Computed properties of TaNbMoC3 (Imm2)

TaNbMoC3 was built from TaNbWC3 (Imm2; itself made from TaC by substitution) by replacing W by Mo.

Method
PBEsol: plane-wave DFT (VASP), gave the structure
PET-OMat-S: machine-learned potential, relaxed for itself

Computing times, on virtual CPUs of a shared server
Method | k-points | One run
PBEsol (VASP) | 12×12×12 | 2.2 min on 2 CPUs
PET-OMat-S | n/a | 1.2 s on 1 CPU
One run is the wall time to compute the 6-atom cell from scratch, at fixed geometry with those k-points, plus any analysis of its bands, orbitals and charges, which differs between methods.

The formation energy's elemental references include diamond-cubic C. The plasma energy is the unscreened one, from the bands' slopes on the Fermi surface, which was sampled on a fine grid of its own, and not on the k-mesh. It is not the plasmon's energy, which is shifted by transitions between bands. Among metals that have been measured, Drude fits to optical data mostly come within 10% of such values for simple and noble metals. They are up to about 40% lower for transition metals and their compounds, and lower still for strongly correlated ones. The mean over directions is a root mean square. Spin-orbit coupling can matter with Ta: in tests on metals with 5d elements, it lowered the plasma energy by 5% typically and 17% at most. The product ρλ of resistivity and mean free path follows from the Fermi surface alone, which was sampled on a fine grid of its own, and not on the k-mesh. It assumes one mean free path λ for all electrons, and gives neither ρ nor λ by itself. The smaller it is, the less resistivity a thin film's or wire's surfaces add. As a guide to real films it is rough: among metals that have been measured, fits to resistivity against thickness match it for some, and are larger for most, at times tenfold. The mean over directions is a harmonic one. Spin-orbit coupling can matter with Ta: in tests on W and Pt, it raised ρλ by 10 to 25%.

Structure
The crystal is orthorhombic (Imm2). Its primitive cell in extended XYZ format, in Å:
6
Lattice="-3.1119 0 0 0 4.4088 0 1.5559 -2.2044 -4.6878" pbc="T T T"
C -1.556 0 -4.668
C -1.556 0 -1.582
C 0 2.204 -3.125
Nb -1.556 2.204 -1.522
Ta 0 0 -3.141
Mo 0 0 -0.026

Properties
Method | Formation energy (eV/atom) | Volume per atom (Å³) | Drude plasma energy (mean over directions), in eV | Resistivity times mean free path, ρλ (mean over directions), in 10⁻¹⁶ Ω m²
PBEsol | −0.413 | 10.72 | 5.76 | 9.5
PET-OMat-S | −0.354 | 11.05 | n/a | n/a

It has no band gap in PBEsol, and the states at the Fermi level are mainly Mo d and Nb d.

Stability
At 0 K, PET-OMat-S finds it unstable, with imaginary vibration in a supercell of 48 atoms (down to 134i cm⁻¹).